Relaxed structures: LuInSi2O7

In LuInSi2O7, every In atom was replaced by Sc or Y. Each began in the structure of LuInSi2O7, and the atoms and the lattice relaxed within its symmetry.

LuScSi2O7 (C2), relaxed in PBEsol (SIESTA):
{"group": "C2", "cell": {"a": 6.62, "b": 8.621, "c": 4.692, "beta": 101.95}, "sites": [["Lu", "2a", 0, 0.3004, 0], ["O", "2b", 0, 0.0289, 0.5], ["O", "4c", 0.1085, 0.4977, 0.2783], ["O", "4c", 0.2237, 0.8403, 0.2214], ["O", "4c", 0.2482, 0.653, 0.7881], ["Sc", "2a", 0, 0.6874, 0], ["Si", "4c", 0.2244, 0.0006, 0.4113]]}

YLuSi2O7 (C2), held on the lattice of LuInSi2O7, relaxed in PBE (GPAW):
{"group": "C2", "cell": {"a": 6.772, "b": 8.845, "c": 4.776, "beta": 102.19}, "sites": [["Lu", "2a", 0, 0.3085, 0], ["O", "2b", 0, 0.987, 0.5], ["O", "4c", 0.114, 0.502, 0.2819], ["O", "4c", 0.2325, 0.1538, 0.2236], ["O", "4c", 0.2439, 0.8482, 0.2212], ["Si", "4c", 0.222, 0.9997, 0.413], ["Y", "2a", 0, 0.6971, 0]]}

YLuSi2O7 (C2), held on the lattice of LuInSi2O7, relaxed in PBEsol (SIESTA):
{"group": "C2", "cell": {"a": 6.699, "b": 8.747, "c": 4.718, "beta": 101.9}, "sites": [["Lu", "2a", 0, 0.3073, 0], ["O", "2b", 0, 0.9841, 0.5], ["O", "4c", 0.1117, 0.5023, 0.2792], ["O", "4c", 0.2331, 0.1552, 0.2254], ["O", "4c", 0.2476, 0.8471, 0.2236], ["Si", "4c", 0.2243, 0.9997, 0.4149], ["Y", "2a", 0, 0.6998, 0]]}
